Computed properties of ZnCdSn8 (C222)

This crystal was built from PdCdSn8 (C2; itself made from AuSn4 by substitution) by replacing Pd by Zn.

We optimised the atoms and lattice with plane-wave PBEsol in VASP, keeping the symmetry. For comparison we relaxed it with the machine-learned potential PET-OMat-S and LAK (VASP).

Computing times, on virtual CPUs of a shared server
Method | k-points | One run
PBEsol (VASP) | 6×6×5 | 2.5 min on 4 CPUs
LAK (VASP) | 6×6×5 | 3.8 min on 12 CPUs
PET-OMat-S | n/a | under 1 s on 1 CPU
One run is the wall time to compute the 10-atom cell from scratch, at fixed geometry with those k-points, plus any analysis of its bands, orbitals and charges, which differs between methods.

A machine-learned potential finds that this structure, once disturbed, distorts and gains at least 15 meV per atom. The density of states is a broadened average over interpolated bands, and can be 20% or more from the value at the Fermi level itself.

The crystal is orthorhombic (C222). Its primitive cell in fractional coordinates:
a, b, c = 6.854, 6.854, 6.542 Å; α, β, γ = 90°, 90°, 123.6°
Zn 0.008 0.992 0
Cd 0.508 0.492 0.5
Sn 0.5458 0.7963 0.8397
Sn 0.2037 0.4542 0.1603
Sn 0.0209 0.2796 0.6808
Sn 0.7204 0.9791 0.3192
Sn 0.9952 0.7043 0.6808
Sn 0.2957 0.0048 0.3192
Sn 0.4702 0.1876 0.8397
Sn 0.8124 0.5298 0.1603

Property | Method and value
Formation energy (eV/atom) | PBEsol gives 0.038, PET-OMat-S gives 0.072
Volume per atom (Å³) | PBEsol gives 25.60, PET-OMat-S gives 26.97, LAK gives 29.11
Density of states at E_F (states/eV per atom) | PBEsol gives 0.47, LAK gives 0.46

It has no band gap in PBEsol, and the states at the Fermi level are mainly Sn p.

At 0 K, PET-OMat-S finds a vibration that is very soft or unstable. In PBEsol it is unstable against its elements.